Sn3As2Se6 (P-31m)

Sn3As2Se6 was derived from Sn3Sb2Se6 (P-3) by replacing Sb by As.

Structure relaxed by r2SCAN in the program VASP. Also run on that structure: the hybrid HSE06 (VASP). Relaxed separately: PBEsol (VASP) and the machine-learned potential MACE-MPA-0.

Computing times, on virtual CPUs of a shared Intel Xeon server
Method | k-points | One run
r2SCAN (VASP) | 6×6×5 | 3 min on 2 CPUs
PBEsol (VASP) | 6×6×5 | 3.3 min on 1 CPU
HSE06 (VASP) | 6×6×6 | 38 min on 16 CPUs
MACE-MPA-0 | n/a | under 1 s on 1 CPU
One run is the wall time to compute the 11-atom cell from scratch, at fixed geometry with those k-points, plus any analysis of its bands, orbitals and charges, which differs between methods. HSE06 (VASP) takes its exact exchange from every second k-point along each axis.

A machine-learned potential finds that this structure, once disturbed, distorts and gains at least 14 meV per atom. HSE06 tends to make a metal's bands too wide and its moments too large, so a GGA is often nearer to measurement. The density of states is a broadened average over interpolated bands, and can be 20% or more from the value at the Fermi level itself.

Method | Formation energy (eV/atom) | Volume per atom (Å³) | Bulk modulus (GPa) | Density of states within 0.4 eV of E_F (states/eV per atom)
r2SCAN | −0.173 | 27.03 | n/a | 0.20
HSE06 | n/a | n/a | n/a | 0.13
PBEsol | −0.220 | 26.20 | n/a | 0.23
MACE-MPA-0 | −0.241 | 27.49 | 41 | n/a

It has no band gap in r2SCAN, and the states at the Fermi level are mainly Se p, Sn p and As p. It has none in HSE06 either.

At 0 K, MACE-MPA-0 finds a vibration that is very soft or unstable.

The crystal is trigonal (P-31m). Its primitive cell in extended XYZ format, in Å:
11
Lattice="3.4543 0 5.9829 3.4543 0 -5.9829 0 7.1946 0" pbc="T T T"
Se 1.238 5.563 -2.145
Se 2.216 1.632 -3.838
Se 4.432 5.563 0
Se 2.477 1.632 0
Se 1.238 5.563 2.145
Se 2.216 1.632 3.838
Sn 0 0 0
Sn 3.454 3.597 -1.994
Sn 3.454 3.597 1.994
As 3.454 0 -1.994
As 3.454 0 1.994